Relaxed structures from a DFT study of La on Ta's site in LiTaO3 (R3c)

They can include metastable forms and reference structures, such as a clean host or a free molecule. Learned potentials proposed many of the starting structures, and made any amorphous part.

A periodic cell (LaLi16O48Ta15, charge -2), relaxed in r2SCAN:
80
Lattice="5.1374 -8.8982 0 -5.1374 -8.8982 0 -5.1374 -2.9661 -9.201" pbc="T T T"
Li -5.148 -11.838 -9.181
Li -7.671 -7.416 -9.179
Li -2.579 -7.444 -9.181
Li 0.003 -11.864 -9.06
Ta -5.137 -14.834 -8.484
Ta -7.7 -10.37 -8.481
Ta -2.582 -10.386 -8.479
Ta -5.125 -5.944 -8.481
O -4.225 -19.331 -7.669
O -1.698 -11.792 -7.659
O -4.345 -4.475 -7.667
O -4.143 -16.166 -7.538
O -1.661 -15.058 -7.528
O -6.788 -15.022 -7.54
O -4.473 -13.3 -7.544
O -6.677 -11.709 -7.525
O -4.229 -10.571 -7.523
O -7.04 -8.846 -7.526
O -1.93 -8.824 -7.534
O -4.14 -7.277 -7.521
Li -2.564 -13.379 -6.872
Li -7.671 -13.329 -6.87
Li -5.137 -8.897 -6.899
Li -0.03 -8.888 -6.87
Ta -2.604 -16.307 -6.172
Ta -5.119 -11.904 -6.174
Ta -2.544 -7.387 -6.171
La 0.007 -11.873 -5.973
O -3.229 -5.84 -5.253
O -3.595 -17.675 -5.248
O -3.342 -14.864 -5.199
O -1.165 -13.6 -5.171
O -6.003 -13.258 -5.196
O -3.443 -12.074 -5.245
O -5.729 -10.346 -5.211
O -0.908 -9.991 -5.177
O -3.577 -8.69 -5.204
O -6.093 -7.655 -5.206
O -0.929 -7.473 -5.193
O -3.049 -3.107 -5.168
Li -7.63 -10.312 -4.536
Li -2.651 -10.35 -4.532
Li -5.107 -6.024 -4.538
Li 0.002 -5.931 -4.462
Ta -2.547 -13.394 -3.881
Ta -5.137 -8.902 -3.896
Ta -0.045 -8.895 -3.881
Ta -2.538 -4.409 -3.878
O 0.903 -13.521 -2.977
O -1.884 -11.816 -2.976
O 0.989 -10.256 -2.971
O -1.652 -18.025 -2.943
O -4.248 -13.559 -2.932
O -4.112 -10.217 -2.941
O -4.504 -7.348 -2.948
O 0.662 -7.341 -2.931
O -1.546 -5.801 -2.931
O -1.625 -14.695 -2.8
O -1.637 -9.047 -2.807
O -1.866 -2.958 -2.802
Li 0.003 -11.866 -2.22
Li -2.552 -7.367 -2.219
Li 2.523 -7.425 -2.213
Li 0.039 -3.001 -2.216
Ta 0 -14.842 -1.581
Ta -2.569 -10.379 -1.58
Ta 2.575 -10.383 -1.579
Ta 0.002 -5.935 -1.612
O -3.575 -11.755 -0.696
O 1.891 -8.822 -0.695
O -3.446 -6.119 -0.693
O -0.975 -16.151 -0.611
O -0.626 -13.29 -0.628
O 1.557 -11.699 -0.622
O -0.92 -10.602 -0.621
O -3.221 -8.877 -0.615
O -1.002 -7.262 -0.641
O 1.648 -6.139 -0.636
O -0.644 -4.404 -0.638
O -0.937 -1.669 -0.607

A periodic cell (LaLi16O48Ta15), relaxed in r2SCAN:
80
Lattice="5.1374 -8.8982 0 -5.1374 -8.8982 0 -5.1374 -2.9661 -9.201" pbc="T T T"
Li -2.608 -16.3 -9.192
Li -5.195 -11.864 -9.117
Li -0.057 -11.874 -9.045
Ta -5.223 -14.827 -8.47
Ta -2.616 -10.311 -8.495
Ta -5.115 -5.949 -8.539
Ta -7.789 -10.38 -8.392
Li -2.636 -13.381 -7.963
O -4.398 -4.415 -7.755
O -1.677 -11.731 -7.724
O -4.106 -7.374 -7.715
O -4.534 -13.25 -7.553
O -4.235 -19.452 -7.478
O -4.147 -16.069 -7.488
O -4.216 -10.529 -7.474
O -7.111 -8.793 -7.504
O -1.918 -8.808 -7.501
O -6.837 -14.94 -7.449
O -1.568 -14.924 -7.397
O -6.689 -11.656 -7.435
Li -5.186 -8.886 -6.913
Li -2.638 -4.328 -6.896
Li -0.053 -8.962 -6.764
Ta -2.596 -16.252 -6.179
Ta -5.087 -11.891 -6.172
Ta -2.645 -7.416 -6.24
La -0.256 -12.206 -5.964
O -3.985 -5.901 -5.727
O -0.928 -7.601 -5.269
O -3.587 -17.57 -5.205
O -3.337 -12.049 -5.232
O -5.769 -10.357 -5.184
O -0.76 -10.18 -5.154
O -3.629 -8.703 -5.231
O -6.12 -7.666 -5.19
O -3.236 -3.283 -5.199
O -3.149 -14.711 -5.132
O -5.964 -13.176 -5.095
Li -7.752 -10.361 -4.794
O -2.918 -6.079 -4.718
Li -2.591 -10.289 -4.532
Li -0.103 -6.013 -4.526
Li -0.124 -15.114 -4.312
Ta -5.191 -8.929 -3.885
Ta -0.074 -8.871 -3.94
Ta -2.832 -13.296 -3.754
Ta -2.49 -4.269 -3.757
O -1.514 -14.52 -3.037
O -1.888 -11.792 -2.992
O -1.677 -17.92 -2.879
O 0.934 -13.439 -2.895
O -4.141 -10.203 -2.924
O 0.978 -10.213 -2.942
O -1.689 -9.031 -2.87
O -4.563 -7.344 -2.913
O 0.602 -7.276 -2.945
O -4.34 -13.419 -2.787
O -1.556 -5.743 -2.835
O -1.818 -2.806 -2.821
Li -2.618 -16.212 -2.292
Li -2.627 -7.364 -2.303
Li -0.037 -11.803 -2.207
Li -0.025 -2.84 -2.121
Ta 0.009 -14.795 -1.574
Ta -2.583 -10.309 -1.587
Ta 2.49 -10.28 -1.613
Ta -0.101 -6.004 -1.519
O -1.052 -16.067 -0.67
O -3.609 -11.707 -0.736
O 1.648 -6.116 -0.685
O -0.678 -13.258 -0.598
O -0.959 -10.573 -0.612
O -3.231 -8.829 -0.59
O 1.824 -8.803 -0.618
O -3.514 -6.115 -0.605
O -0.725 -4.415 -0.598
O -1.032 -1.676 -0.57
O 1.544 -11.615 -0.545
O -1.022 -7.295 -0.543
Li 2.477 -4.44 -0.04

A periodic cell (LaLi16O48Ta15, atomic moments summing to 1.8 μB), relaxed in r2SCAN:
80
Lattice="5.1374 -8.8982 0 -5.1374 -8.8982 0 -5.1374 -2.9661 -9.201" pbc="T T T"
Li -2.567 -16.302 -9.188
Li -5.132 -11.867 -9.159
Li -0.022 -11.834 -9.059
Ta -5.145 -14.833 -8.47
Ta -7.705 -10.403 -8.476
Ta -2.601 -10.396 -8.502
Ta -5.131 -5.907 -8.486
O -1.688 -11.775 -7.664
O -4.235 -19.348 -7.636
O -1.951 -8.82 -7.582
O -4.383 -4.456 -7.601
O -4.126 -16.145 -7.506
O -1.652 -15.06 -7.544
O -6.782 -15.04 -7.516
O -4.485 -13.295 -7.542
O -6.695 -11.709 -7.498
O -4.238 -10.589 -7.529
O -7.035 -8.858 -7.514
O -4.161 -7.28 -7.521
Li -5.166 -17.743 -6.942
Li -2.587 -13.376 -6.929
Li -5.137 -8.937 -6.879
Li -2.539 -4.447 -6.842
Ta -2.542 -16.363 -6.213
Ta -5.109 -11.902 -6.166
Ta -2.634 -7.432 -6.234
La -0.04 -11.821 -5.971
O -1.215 -13.67 -5.259
O -0.932 -9.822 -5.273
O -3.574 -17.639 -5.216
O -3.193 -14.795 -5.202
O -5.997 -13.268 -5.189
O -3.429 -12.064 -5.231
O -5.739 -10.359 -5.2
O -3.602 -8.724 -5.22
O -6.065 -7.66 -5.208
O -0.939 -7.619 -5.204
O -3.186 -5.89 -5.245
O -3.106 -3.153 -5.181
Li -7.626 -10.347 -4.537
Li -2.682 -10.328 -4.523
Li -5.077 -6.051 -4.513
Li 0.021 -5.933 -4.488
Ta -5.148 -8.913 -3.876
Ta -2.527 -4.427 -3.882
Ta -2.621 -13.348 -3.796
Ta 0.035 -8.84 -3.785
O 0.901 -13.55 -3.002
O -1.832 -11.786 -3.023
O 0.983 -10.286 -2.993
O -1.663 -18.033 -2.94
O -4.268 -13.516 -2.904
O -4.091 -10.217 -2.932
O -4.508 -7.363 -2.936
O 0.711 -7.296 -2.942
O -1.518 -5.828 -2.941
O -1.622 -14.645 -2.82
O -1.595 -9.049 -2.807
O -1.879 -2.96 -2.816
Li -2.568 -7.38 -2.257
Li 0.026 -11.892 -2.193
Li 2.578 -7.402 -2.203
Li 0.014 -2.947 -2.222
Ta 0.014 -14.84 -1.577
Ta -2.561 -10.368 -1.569
Ta 2.582 -10.395 -1.57
Ta -0.046 -5.921 -1.553
O -3.565 -11.743 -0.679
O 1.876 -8.83 -0.709
O -3.45 -6.126 -0.669
O 1.63 -6.13 -0.651
O -0.998 -16.146 -0.64
O -0.61 -13.289 -0.625
O 1.557 -11.698 -0.621
O -0.92 -10.606 -0.613
O -3.214 -8.875 -0.606
O -1.001 -7.274 -0.617
O -0.667 -4.393 -0.624
O -0.924 -1.666 -0.609
Li 2.582 -4.49 -0.006

A periodic cell (LaLi16O48Ta15, charge +2), relaxed in r2SCAN:
80
Lattice="5.1374 -8.8982 0 -5.1374 -8.8982 0 -5.1374 -2.9661 -9.201" pbc="T T T"
Li -2.677 -16.33 -9.146
Li -5.212 -11.889 -9.122
Li -0.094 -11.733 -9.147
Ta -2.63 -10.395 -8.568
Ta -5.179 -6.159 -8.604
Ta -5.192 -14.831 -8.479
Ta -7.758 -10.392 -8.384
O -1.65 -11.763 -7.744
O -4.54 -13.266 -7.55
O -1.816 -8.882 -7.576
O -4.101 -7.385 -7.615
O -4.246 -19.488 -7.515
O -4.123 -16.094 -7.5
O -6.813 -15.047 -7.521
O -1.59 -14.986 -7.456
Li -2.649 -13.384 -7.511
O -6.653 -11.66 -7.454
O -4.194 -10.548 -7.481
O -7.104 -8.824 -7.475
O -4.241 -4.74 -7.263
Li -5.036 -17.829 -6.853
Li -7.465 -13.271 -6.772
Li -5.172 -8.916 -6.841
Ta -2.477 -7.615 -6.31
Ta -2.585 -16.263 -6.162
Ta -5.061 -11.862 -6.167
O -4.523 -5.426 -5.992
La -0.254 -11.912 -5.876
O -3.288 -5.833 -5.371
O -3.316 -12.066 -5.252
O -3.636 -17.544 -5.202
O -3.117 -14.681 -5.173
O -6.039 -13.19 -5.178
O -5.727 -10.353 -5.18
O -0.887 -9.945 -5.167
O -3.597 -8.695 -5.219
O -6.1 -7.656 -5.176
O -1.009 -7.426 -5.161
O -3.235 -3.13 -5.146
Li -2.565 -19.17 -4.634
Li -0.058 -5.925 -4.568
Li -2.643 -10.283 -4.45
Li -0.151 -15.062 -4.271
Ta -5.155 -8.909 -3.872
Ta -0.052 -8.862 -3.847
Ta -2.517 -4.278 -3.826
Ta -2.82 -13.308 -3.735
O -1.559 -14.556 -3.008
O 0.9 -13.52 -2.998
O -1.881 -11.792 -3.007
O 0.662 -7.251 -2.958
O -1.65 -18.005 -2.894
O -4.099 -10.203 -2.922
O 0.984 -10.202 -2.942
O -4.526 -7.337 -2.932
O -1.597 -5.783 -2.928
O -4.365 -13.411 -2.798
O -1.657 -9.016 -2.776
O -1.851 -2.895 -2.777
Li -2.552 -16.252 -2.326
Li -2.636 -7.358 -2.272
Li -0.024 -11.829 -2.198
Li -5.142 -11.708 -2.195
Ta 0.018 -14.792 -1.579
Ta 2.554 -10.342 -1.551
Ta -0.107 -6.062 -1.599
Ta -2.583 -10.312 -1.547
O -1.078 -16.094 -0.729
O 1.821 -8.815 -0.664
O -0.65 -13.261 -0.639
O -3.635 -11.698 -0.64
O 1.553 -11.664 -0.59
O -0.948 -10.594 -0.609
O -1.057 -7.308 -0.592
O -3.52 -6.146 -0.602
O 1.578 -6.104 -0.649
O -0.772 -4.473 -0.583
O -3.271 -8.892 -0.516
O -0.949 -1.679 -0.526
Li -2.599 -13.342 -0.062

A periodic cell (LaLi16O48Ta15, charge +4), relaxed in r2SCAN:
80
Lattice="5.1374 -8.8982 0 -5.1374 -8.8982 0 -5.1374 -2.9661 -9.201" pbc="T T T"
Li -2.747 -16.409 -9.196
Li -5.155 -11.89 -9.087
Li -0.102 -11.709 -9.074
Ta -5.027 -6.047 -8.824
Ta -5.157 -14.799 -8.456
Ta -2.653 -10.384 -8.527
Ta -7.727 -10.394 -8.393
O -1.642 -11.697 -7.656
O -4.255 -19.393 -7.557
O -4.52 -13.24 -7.563
O -1.979 -8.798 -7.635
O -4.038 -16.061 -7.465
O -6.756 -15.061 -7.465
O -4.251 -10.558 -7.506
O -7.106 -8.799 -7.466
O -4.245 -7.3 -7.549
Li -5.192 -17.691 -7.353
O -6.698 -11.688 -7.423
O -1.469 -14.777 -7.259
O -4.647 -4.653 -7.271
Li -2.699 -13.219 -7.094
Li -5.228 -8.947 -6.84
Li -2.492 -4.43 -6.685
O -0.498 -14.141 -6.355
Ta -2.77 -7.45 -6.331
Ta -5.1 -11.876 -6.168
Ta -2.639 -16.397 -6.056
La -0.182 -11.613 -5.847
O -3.292 -12.118 -5.316
O -0.959 -9.44 -5.263
O -0.972 -7.954 -5.28
O -3.64 -8.726 -5.235
O -6.089 -7.652 -5.17
O -3.078 -5.948 -5.208
O -3.255 -3.223 -5.198
O -3.567 -17.685 -5.065
O -3.161 -14.764 -5.133
O -5.99 -13.208 -5.148
O -5.713 -10.381 -5.137
Li -2.779 -10.317 -4.511
Li -4.959 -6.14 -4.462
Li -0.023 -5.901 -4.508
Li -2.447 -1.566 -4.502
Ta -5.17 -8.892 -3.855
Ta -2.546 -4.416 -3.88
Ta -2.761 -13.338 -3.762
Ta 0.129 -8.838 -3.618
O -1.81 -11.749 -3.139
O -1.533 -14.558 -2.979
O 0.917 -13.561 -2.983
O -1.653 -18.033 -2.885
O 0.968 -10.329 -2.894
O -4.053 -10.197 -2.919
O -4.484 -7.354 -2.937
O 0.744 -7.235 -2.906
O -1.488 -5.814 -2.933
O -4.291 -13.401 -2.782
O -1.918 -2.919 -2.839
O -1.574 -8.975 -2.741
Li -5.189 -11.713 -2.609
Li -2.611 -7.31 -2.275
Li -2.476 -16.257 -2.225
Li -0.022 -11.946 -2.181
Ta 0.024 -14.841 -1.6
Ta -2.509 -10.277 -1.606
Ta 2.587 -10.398 -1.519
Ta -0.093 -5.986 -1.525
O -1.072 -16.097 -0.7
O 1.855 -8.833 -0.689
O 1.591 -6.077 -0.651
O -0.539 -13.296 -0.593
O -3.478 -11.783 -0.637
O -0.907 -10.64 -0.631
O -1.01 -7.284 -0.556
O -3.48 -6.208 -0.639
O -0.86 -1.663 -0.572
O 1.632 -11.692 -0.525
O -3.216 -8.951 -0.489
O -0.829 -4.43 -0.534
Li -2.42 -13.471 -0.074

A periodic cell (LaLi16O48Ta15, charge -1, atomic moments summing to 0.9 μB), relaxed in r2SCAN:
80
Lattice="5.1374 -8.8982 0 -5.1374 -8.8982 0 -5.1374 -2.9661 -9.201" pbc="T T T"
Li -5.144 -11.856 -9.175
Li -7.695 -7.432 -9.164
Li 0.017 -11.841 -9.057
Ta -5.136 -14.837 -8.484
Ta -7.682 -10.38 -8.491
Ta -2.595 -10.407 -8.505
Ta -5.145 -5.905 -8.468
O -4.218 -19.339 -7.678
O -1.681 -11.777 -7.653
O -4.464 -13.303 -7.554
O -1.943 -8.82 -7.595
O -4.376 -4.462 -7.601
O -4.131 -16.17 -7.538
O -1.655 -15.057 -7.515
O -6.775 -15.044 -7.524
O -6.675 -11.717 -7.527
O -4.229 -10.581 -7.535
O -7.044 -8.851 -7.522
O -4.162 -7.283 -7.519
Li -5.155 -17.761 -6.963
Li -2.553 -13.373 -6.871
Li -7.665 -13.347 -6.863
Li -5.165 -8.935 -6.894
Ta -2.602 -16.327 -6.169
Ta -5.115 -11.914 -6.182
Ta -2.625 -7.44 -6.24
La -0.009 -11.792 -5.948
O -3.438 -12.074 -5.255
O -0.967 -9.826 -5.276
O -3.588 -17.698 -5.235
O -3.329 -14.872 -5.191
O -1.14 -13.557 -5.193
O -5.996 -13.275 -5.206
O -5.733 -10.361 -5.213
O -3.605 -8.727 -5.23
O -6.09 -7.656 -5.204
O -0.943 -7.624 -5.207
O -3.171 -5.899 -5.246
O -3.073 -3.148 -5.183
Li -7.618 -10.35 -4.562
Li -2.697 -10.362 -4.529
Li -5.096 -6.019 -4.543
Li 0.014 -5.934 -4.478
Ta -2.53 -13.399 -3.901
Ta -5.152 -8.909 -3.895
Ta -2.526 -4.434 -3.886
Ta 0.035 -8.858 -3.793
O 0.927 -13.548 -2.984
O -1.871 -11.793 -3.013
O 0.977 -10.316 -3
O -4.497 -7.365 -2.955
O -1.507 -5.831 -2.956
O -1.666 -18.041 -2.949
O -4.226 -13.55 -2.919
O -4.102 -10.214 -2.939
O 0.715 -7.341 -2.927
O -1.604 -14.684 -2.819
O -1.587 -9.051 -2.803
O -1.852 -2.974 -2.813
Li -5.081 -11.887 -2.244
Li 0.001 -11.911 -2.214
Li -2.545 -7.382 -2.238
Li 2.576 -7.418 -2.208
Ta 0.016 -14.855 -1.587
Ta -2.562 -10.39 -1.583
Ta 2.591 -10.411 -1.58
Ta -0.003 -5.887 -1.586
O -3.568 -11.743 -0.667
O 1.891 -8.842 -0.713
O -3.434 -6.127 -0.697
O 1.651 -6.136 -0.653
O -0.978 -16.163 -0.636
O -0.606 -13.295 -0.639
O 1.573 -11.709 -0.621
O -0.914 -10.617 -0.621
O -3.202 -8.879 -0.626
O -0.98 -7.252 -0.639
O -0.657 -4.387 -0.626
O -0.926 -1.659 -0.598
Li -2.554 -13.384 -0.021

A periodic cell (LaLi16O48Ta15, charge +1, atomic moments summing to 0.9 μB), relaxed in r2SCAN:
80
Lattice="5.1374 -8.8982 0 -5.1374 -8.8982 0 -5.1374 -2.9661 -9.201" pbc="T T T"
Li -2.586 -16.306 -9.188
Li -5.209 -11.874 -9.136
Li -0.051 -11.839 -9.055
Ta -2.634 -10.387 -8.564
Ta -5.204 -14.83 -8.469
Ta -5.082 -5.989 -8.474
Ta -7.766 -10.386 -8.395
Li -2.617 -13.417 -7.933
O -1.676 -11.766 -7.753
O -4.325 -4.447 -7.669
O -4.511 -13.264 -7.552
O -1.812 -8.881 -7.56
O -4.066 -7.343 -7.578
O -4.232 -19.453 -7.501
O -4.144 -16.092 -7.477
O -6.816 -15.007 -7.475
O -6.658 -11.657 -7.452
O -4.196 -10.536 -7.477
O -7.104 -8.813 -7.49
O -1.581 -14.97 -7.435
Li -7.668 -13.224 -6.864
Li -5.187 -8.894 -6.865
Li 0.079 -8.973 -6.782
Ta -2.469 -7.614 -6.3
Ta -2.596 -16.255 -6.186
Ta -5.064 -11.901 -6.176
La -0.264 -12.049 -5.942
O -4.54 -5.566 -5.672
O -3.26 -5.869 -5.266
O -3.625 -17.545 -5.2
O -6.02 -13.203 -5.16
O -3.33 -12.053 -5.226
O -5.721 -10.376 -5.176
O -0.815 -10.016 -5.169
O -3.576 -8.696 -5.198
O -6.123 -7.735 -5.2
O -0.981 -7.457 -5.168
O -3.237 -3.174 -5.175
O -3.067 -14.695 -5.131
Li -7.702 -10.302 -4.812
Li -2.592 -10.294 -4.461
Li -0.083 -5.947 -4.47
Li -0.385 -15.157 -4.234
Ta -5.157 -8.941 -3.878
Ta -0.038 -8.873 -3.852
Ta -2.519 -4.277 -3.814
Ta -2.826 -13.289 -3.734
O -1.866 -11.788 -3.001
O -1.652 -17.971 -2.886
O -1.576 -14.532 -2.945
O 0.935 -13.48 -2.922
O -4.114 -10.218 -2.91
O 0.976 -10.22 -2.924
O -4.553 -7.328 -2.947
O 0.631 -7.254 -2.939
O -1.596 -5.776 -2.914
O -4.378 -13.415 -2.825
O -1.663 -9.03 -2.812
O -1.835 -2.877 -2.799
Li -2.605 -16.222 -2.287
Li -2.627 -7.371 -2.292
Li -0.029 -11.834 -2.198
Li -0.019 -2.858 -2.09
Ta 0.028 -14.801 -1.568
Ta -2.582 -10.322 -1.556
Ta 2.547 -10.331 -1.599
Ta -0.124 -5.992 -1.544
O -1.049 -16.093 -0.696
O -3.597 -11.73 -0.697
O 1.826 -8.817 -0.654
O 1.607 -6.11 -0.664
O -0.644 -13.26 -0.612
O -0.947 -10.588 -0.599
O -3.245 -8.857 -0.563
O -1.039 -7.292 -0.574
O -3.495 -6.127 -0.607
O -0.688 -4.416 -0.57
O 1.572 -11.631 -0.541
O -0.994 -1.686 -0.546
Li -2.615 -13.347 -0.091

A periodic cell (LaLi16O48Ta15, charge +3, atomic moments summing to 0.9 μB), relaxed in r2SCAN:
80
Lattice="5.1374 -8.8982 0 -5.1374 -8.8982 0 -5.1374 -2.9661 -9.201" pbc="T T T"
Li -2.717 -16.356 -9.122
Li -5.164 -11.904 -9.096
Li -0.082 -11.709 -9.089
Ta -5.267 -6.075 -8.642
Ta -5.175 -14.819 -8.455
Ta -2.635 -10.393 -8.536
Ta -7.712 -10.408 -8.418
O -4.252 -19.401 -7.594
O -4.503 -13.273 -7.552
O -1.637 -11.702 -7.645
O -1.986 -8.801 -7.631
O -4.156 -16.131 -7.466
O -6.801 -15.051 -7.488
O -1.724 -15.033 -7.534
O -4.243 -10.57 -7.523
O -7.104 -8.843 -7.467
O -4.26 -7.309 -7.533
Li -5.202 -17.724 -7.378
O -6.679 -11.7 -7.446
O -4.531 -4.584 -7.24
Li -2.631 -13.335 -7.103
Li -5.229 -8.978 -6.808
Li -2.442 -4.425 -6.691
Ta -2.767 -7.447 -6.332
O -0.169 -13.989 -6.192
Ta -5.065 -11.879 -6.172
Ta -2.615 -16.345 -6.13
La -0.138 -11.56 -5.846
O -3.275 -12.082 -5.304
O -0.965 -9.408 -5.285
O -3.144 -14.722 -5.183
O -5.967 -13.211 -5.158
O -5.714 -10.373 -5.174
O -3.652 -8.726 -5.24
O -1.008 -7.927 -5.241
O -6.101 -7.65 -5.181
O -3.037 -5.954 -5.192
O -3.209 -3.207 -5.181
O -3.584 -17.639 -5.098
Li -7.587 -10.407 -4.532
Li -2.754 -10.283 -4.465
Li -4.953 -6.135 -4.467
Li 0.005 -5.897 -4.506
Ta -5.177 -8.899 -3.863
Ta -2.513 -4.404 -3.867
Ta -2.744 -13.333 -3.779
Ta 0.12 -8.832 -3.624
O -1.83 -11.76 -3.089
O -1.514 -14.562 -3.013
O 0.944 -13.553 -2.978
O -1.667 -18.04 -2.902
O 0.977 -10.34 -2.94
O -4.074 -10.197 -2.923
O -4.494 -7.36 -2.94
O 0.769 -7.235 -2.915
O -1.468 -5.831 -2.95
O -4.272 -13.418 -2.8
O -1.868 -2.93 -2.809
O -1.559 -9.031 -2.742
Li -5.139 -11.737 -2.354
Li -2.599 -7.369 -2.29
Li -2.457 -16.256 -2.248
Li -0.018 -11.924 -2.165
Ta 0.037 -14.821 -1.601
Ta -2.579 -10.351 -1.546
Ta 2.572 -10.404 -1.531
Ta -0.072 -5.997 -1.541
O -1.057 -16.099 -0.704
O 1.85 -8.833 -0.696
O 1.606 -6.082 -0.654
O -0.599 -13.292 -0.62
O -3.624 -11.699 -0.577
O 1.568 -11.699 -0.577
O -0.94 -10.634 -0.605
O -0.998 -7.29 -0.569
O -3.477 -6.164 -0.636
O -0.794 -4.432 -0.602
O -3.224 -8.901 -0.537
O -0.92 -1.638 -0.527
Li -2.515 -13.392 -0.071

A periodic cell (LaLi38O114Ta37, charge -2), relaxed in r2SCAN:
190
Lattice="7.706 10.3812 4.6005 12.8434 -1.483 -4.6005 -5.1374 11.8642 -4.6005" pbc="T T T"
Li 7.709 10.382 -9.07
O 8.488 8.872 -7.652
O 8.624 11.809 -7.652
O 6.011 10.461 -7.65
Li 5.132 8.869 -6.864
Li 10.308 8.906 -6.862
Li 7.684 13.366 -6.862
Ta 10.266 5.945 -6.172
Ta 2.588 10.383 -6.172
Ta 10.27 14.814 -6.172
La 7.709 10.378 -5.953
O 12.205 3.007 -5.214
O 9.266 4.619 -5.209
O 6.753 5.702 -5.208
O 11.916 5.716 -5.216
O 4.334 7.382 -5.17
O 9.637 7.478 -5.214
O 6.524 8.651 -5.152
O 11.992 8.959 -5.171
O 1.564 9.07 -5.215
O -0.927 10.175 -5.213
O 4.228 10.164 -5.212
O 9.798 10.222 -5.152
O 1.94 11.916 -5.211
O 12.239 11.895 -5.209
O 6.806 12.272 -5.157
O 4.134 13.548 -5.206
O 9.26 13.505 -5.211
O 11.92 14.611 -5.211
O 6.797 14.803 -5.17
O 9.645 16.36 -5.217
O 11.848 17.963 -5.212
Li 10.278 2.97 -4.547
Li 7.733 7.319 -4.527
Li 2.506 7.414 -4.521
Li 12.879 7.358 -4.522
Li 0.007 11.859 -4.547
Li 5.05 11.896 -4.524
Li 10.35 11.933 -4.527
Li 12.841 16.311 -4.546
Li 7.74 16.37 -4.522
Ta 10.271 -0.003 -3.872
Ta 7.701 4.434 -3.868
Ta 12.852 4.45 -3.876
Ta 5.148 8.845 -3.863
Ta -0.001 8.89 -3.876
Ta 10.317 8.933 -3.863
Ta 12.86 13.349 -3.868
Ta -2.567 13.351 -3.873
Ta 2.56 13.359 -3.868
Ta 7.657 13.365 -3.863
Ta 10.27 17.802 -3.876
Ta 15.418 17.793 -3.872
O 8.62 8.711 -2.953
O 5.804 10.427 -2.952
O 8.698 12.008 -2.951
O 8.604 -0.186 -2.919
O 5.805 1.537 -2.914
O 10.908 1.554 -2.917
O 3.578 3.12 -2.921
O 8.707 3.144 -2.904
O 13.852 3.125 -2.916
O 6.053 4.249 -2.911
O 11.193 4.255 -2.929
O 3.202 5.95 -2.89
O 8.334 6 -2.933
O 13.515 5.969 -2.914
O 11.332 7.535 -2.909
O 0.981 7.558 -2.912
O -1.65 8.688 -2.917
O 3.429 8.666 -2.91
O 13.798 8.696 -2.889
O 0.659 10.427 -2.93
O 16.061 10.437 -2.924
O -1.539 12.023 -2.915
O 3.599 12.03 -2.93
O 13.845 12.015 -2.91
O 0.939 13.135 -2.906
O 11.189 13.115 -2.933
O 16.319 13.157 -2.913
O -1.894 14.889 -2.92
O 3.224 14.881 -2.912
O 8.361 14.945 -2.91
O 13.475 14.867 -2.906
O 16.411 16.442 -2.918
O 0.999 16.452 -2.912
O 6.122 16.5 -2.888
O 11.27 16.464 -2.928
O 3.483 17.589 -2.923
O 8.625 17.618 -2.914
O 13.753 17.568 -2.916
O 10.919 19.333 -2.918
O 6.062 7.548 -2.774
O 10.985 10.374 -2.775
O 6.074 13.221 -2.779
Li -0.006 5.922 -2.253
Li 10.273 5.941 -2.266
Li 15.424 5.93 -2.253
Li 2.579 10.377 -2.266
Li 10.27 14.822 -2.265
Li 7.703 19.289 -2.254
Li 7.723 1.497 -2.247
Li 5.115 5.901 -2.216
Li 7.708 10.38 -2.212
Li 12.882 10.375 -2.215
Li 0.006 14.808 -2.247
Li 15.391 14.835 -2.247
Li 5.124 14.864 -2.216
Ta 0.022 2.963 -1.565
Ta 5.137 2.96 -1.572
Ta 10.315 2.981 -1.551
Ta 2.576 7.423 -1.579
Ta 7.696 7.414 -1.572
Ta 12.835 7.415 -1.579
Ta 17.974 7.433 -1.565
Ta -0.003 11.823 -1.551
Ta 5.145 11.873 -1.572
Ta 10.283 11.853 -1.572
Ta 15.42 11.864 -1.572
Ta 2.567 16.317 -1.572
Ta 7.713 16.304 -1.579
Ta 12.812 16.338 -1.55
Ta 5.128 20.745 -1.565
O 1.698 2.783 -0.671
O 17.294 8.977 -0.672
O 4.133 19.385 -0.671
O 1.94 0.045 -0.628
O 4.161 1.631 -0.637
O 6.788 2.767 -0.608
O 4.503 4.501 -0.617
O 9.614 4.528 -0.632
O 1.555 6.087 -0.618
O 6.732 6.09 -0.578
O 11.85 6.095 -0.599
O 4.207 7.193 -0.597
O 9.36 7.226 -0.623
O 14.505 7.2 -0.62
O 1.926 8.939 -0.6
O 12.221 8.945 -0.597
O 7.072 8.953 -0.61
O 4.15 10.528 -0.622
O 9.265 10.545 -0.608
O 14.405 10.546 -0.615
O 19.545 10.554 -0.625
O 6.788 11.649 -0.609
O 1.685 11.659 -0.632
O 11.913 11.683 -0.579
O 17.06 11.684 -0.638
O 4.48 13.374 -0.58
O 9.615 13.391 -0.624
O 14.764 13.393 -0.609
O 1.574 14.986 -0.607
O 6.697 15.007 -0.596
O 11.826 14.959 -0.631
O 4.218 16.099 -0.616
O 9.349 16.112 -0.599
O 1.905 17.83 -0.639
O 7.066 17.859 -0.62
O 1.64 20.547 -0.626
Li 7.716 4.445 0.049
Li 2.58 4.457 0.039
Li 5.141 8.887 0.043
Li 10.285 8.904 0.043
Li 15.402 8.9 0.039
Li 2.565 13.341 0.049
Li 7.699 13.35 0.043
Li 12.845 13.354 0.049
Li 5.143 17.783 0.04
Ta 5.142 5.93 0.742
Ta 10.27 5.938 0.72
Ta 2.578 10.382 0.721
Ta 7.707 10.38 0.739
Ta 12.844 10.384 0.742
Ta 5.135 14.828 0.742
Ta 10.274 14.822 0.72
O 3.495 5.725 1.695
O 5.783 7.465 1.683
O 10.924 7.476 1.667
O 3.582 9.049 1.67
O 8.705 9.052 1.686
O 13.847 9.063 1.696
O 6.057 10.182 1.684
O 11.196 10.174 1.683
O 8.359 11.911 1.684
O 6.143 13.507 1.685
O 8.616 14.62 1.668
O 5.781 16.359 1.694
Li 7.7 7.408 2.346
Li 5.137 11.872 2.346
Li 10.284 11.86 2.345
